Relaxed structures: MgTiIrGa

In MgTiIrGa, every Mg atom was replaced by Be, Ca, Sr or Ba. Each began in the structure of MgTiIrGa, and the atoms and the lattice relaxed within its symmetry.

MgTiIrGa (F-43m), relaxed in HSE06 (our DFT code):
{"group": "F-43m", "cell": {"a": 6.19}, "sites": [["Ga", "4d", 0.25, 0.25, 0.75], ["Ir", "4b", 0, 0, 0.5], ["Mg", "4a", 0, 0, 0], ["Ti", "4c", 0.25, 0.25, 0.25]]}

MgTiIrGa (F-43m), relaxed in SCAN (GPAW):
{"group": "F-43m", "cell": {"a": 6.17}, "sites": [["Ga", "4d", 0.25, 0.25, 0.75], ["Ir", "4b", 0, 0, 0.5], ["Mg", "4a", 0, 0, 0], ["Ti", "4c", 0.25, 0.25, 0.25]]}

BeTiIrGa (F-43m), unstable to distortion according to a learned potential, relaxed in PBEsol (Quantum ESPRESSO):
{"group": "F-43m", "cell": {"a": 5.944}, "sites": [["Be", "4a", 0, 0, 0], ["Ga", "4d", 0.25, 0.25, 0.75], ["Ir", "4b", 0, 0, 0.5], ["Ti", "4c", 0.25, 0.25, 0.25]]}

BeTiIrGa (F-43m), unstable to distortion according to a learned potential, relaxed in r2SCAN (our DFT code):
{"group": "F-43m", "cell": {"a": 5.972}, "sites": [["Be", "4a", 0, 0, 0], ["Ga", "4d", 0.25, 0.25, 0.75], ["Ir", "4b", 0, 0, 0.5], ["Ti", "4c", 0.25, 0.25, 0.25]]}

BeTiIrGa (F-43m), unstable to distortion according to a learned potential, relaxed in SCAN (GPAW):
{"group": "F-43m", "cell": {"a": 5.946}, "sites": [["Be", "4a", 0, 0, 0], ["Ga", "4d", 0.25, 0.25, 0.75], ["Ir", "4b", 0, 0, 0.5], ["Ti", "4c", 0.25, 0.25, 0.25]]}

CaTiIrGa (F-43m), relaxed in PBEsol (Quantum ESPRESSO):
{"group": "F-43m", "cell": {"a": 6.379}, "sites": [["Ca", "4a", 0, 0, 0], ["Ga", "4d", 0.25, 0.25, 0.75], ["Ir", "4b", 0, 0, 0.5], ["Ti", "4c", 0.25, 0.25, 0.25]]}

CaTiIrGa (F-43m), relaxed in r2SCAN (our DFT code):
{"group": "F-43m", "cell": {"a": 6.424}, "sites": [["Ca", "4a", 0, 0, 0], ["Ga", "4d", 0.25, 0.25, 0.75], ["Ir", "4b", 0, 0, 0.5], ["Ti", "4c", 0.25, 0.25, 0.25]]}

CaTiIrGa (F-43m), relaxed in SCAN (GPAW):
{"group": "F-43m", "cell": {"a": 6.39}, "sites": [["Ca", "4a", 0, 0, 0], ["Ga", "4d", 0.25, 0.25, 0.75], ["Ir", "4b", 0, 0, 0.5], ["Ti", "4c", 0.25, 0.25, 0.25]]}

SrTiIrGa (F-43m), unstable to distortion according to a learned potential, relaxed in HSE06 (our DFT code):
{"group": "F-43m", "cell": {"a": 6.581}, "sites": [["Ga", "4d", 0.25, 0.25, 0.75], ["Ir", "4b", 0, 0, 0.5], ["Sr", "4a", 0, 0, 0], ["Ti", "4c", 0.25, 0.25, 0.25]]}

SrTiIrGa (F-43m), unstable to distortion according to a learned potential, relaxed in r2SCAN (our DFT code):
{"group": "F-43m", "cell": {"a": 6.603}, "sites": [["Ga", "4d", 0.25, 0.25, 0.75], ["Ir", "4b", 0, 0, 0.5], ["Sr", "4a", 0, 0, 0], ["Ti", "4c", 0.25, 0.25, 0.25]]}

SrTiIrGa (F-43m), unstable to distortion according to a learned potential, relaxed in SCAN (GPAW):
{"group": "F-43m", "cell": {"a": 6.565}, "sites": [["Ga", "4d", 0.25, 0.25, 0.75], ["Ir", "4b", 0, 0, 0.5], ["Sr", "4a", 0, 0, 0], ["Ti", "4c", 0.25, 0.25, 0.25]]}

BaTiIrGa (F-43m), unstable to distortion according to a learned potential, relaxed in HSE06 (our DFT code):
{"group": "F-43m", "cell": {"a": 6.748}, "sites": [["Ba", "4a", 0, 0, 0], ["Ga", "4d", 0.25, 0.25, 0.75], ["Ir", "4b", 0, 0, 0.5], ["Ti", "4c", 0.25, 0.25, 0.25]]}

BaTiIrGa (F-43m), unstable to distortion according to a learned potential, relaxed in r2SCAN (our DFT code):
{"group": "F-43m", "cell": {"a": 6.78}, "sites": [["Ba", "4a", 0, 0, 0], ["Ga", "4d", 0.25, 0.25, 0.75], ["Ir", "4b", 0, 0, 0.5], ["Ti", "4c", 0.25, 0.25, 0.25]]}

BaTiIrGa (F-43m), unstable to distortion according to a learned potential, relaxed in SCAN (GPAW):
{"group": "F-43m", "cell": {"a": 6.761}, "sites": [["Ba", "4a", 0, 0, 0], ["Ga", "4d", 0.25, 0.25, 0.75], ["Ir", "4b", 0, 0, 0.5], ["Ti", "4c", 0.25, 0.25, 0.25]]}

BaTiIrGa (F-43m), unstable to distortion according to a learned potential, relaxed in LDA (SIESTA):
{"group": "F-43m", "cell": {"a": 6.67}, "sites": [["Ba", "4a", 0, 0, 0], ["Ga", "4d", 0.25, 0.25, 0.75], ["Ir", "4b", 0, 0, 0.5], ["Ti", "4c", 0.25, 0.25, 0.25]]}
